Computed properties of Al4O4TeSe (Cmmm)

This crystal was built from Bi2O2Se (I4/mmm) by replacing 50% of the Se by Te in an ordered pattern, then replacing Bi by Al.

Method
VASP relaxed the cell in r2SCAN, with PBE PAW potentials (O, Al, Se, Te), a 520 eV cutoff, Gaussian smearing of 0.1 eV. A copy was also relaxed with the machine-learned potential SevenNet-l3i5.

Computing times, on virtual CPUs of a shared server
Method | k-points | Work | Runs | Total CPU time
r2SCAN (VASP) | 6×6×6 | 6 cells of 10 atoms, relaxed | 42 | 4.1 h
LAK (VASP) | 6×6×6 | 6 cells of 10 atoms, fixed geometry | 26 | 2.3 h
SevenNet-l3i5 | n/a | 6 cells of 10 atoms, relaxed, some with phonons and elastic constants | 132 | 1.3 min
This crystal was computed as one of a series. A total includes any relaxation, mostly from another method's geometry, and further runs for band edges, spin states, other properties or references, whose cells and meshes can differ.

A machine-learned potential finds that this structure, once disturbed, distorts and gains at least 291 meV per atom. The density of states is a broadened average over interpolated bands, and can be 20% or more from the value at the Fermi level itself.

Structure
The crystal is orthorhombic (Cmmm). Its primitive cell in fractional coordinates:
a, b, c = 4.886, 4.887, 5.967 Å; α, β, γ = 114.17°, 90°, 90°
O 0.7495 0 0.5
O 0.2505 0.5 0.5
O 0.7495 0.5 0.5
O 0.2505 0 0.5
Te 0 0 0
Se 0.5 0.5 0
Al 0 0.3263 0.6526
Al 0.5 0.8247 0.6495
Al 0.5 0.1753 0.3505
Al 0 0.6737 0.3474

Properties
Method | Formation energy (eV/atom) | Volume per atom (Å³) | Density of states at E_F (states/eV per atom)
r2SCAN | −1.937 | 13.00 | 0.13
SevenNet-l3i5 | −1.812 | 13.05 | n/a

It has no band gap in r2SCAN, and the states at the Fermi level are mainly Se p and Te p.

Stability
At 0 K, SevenNet-l3i5 finds it unstable against strain.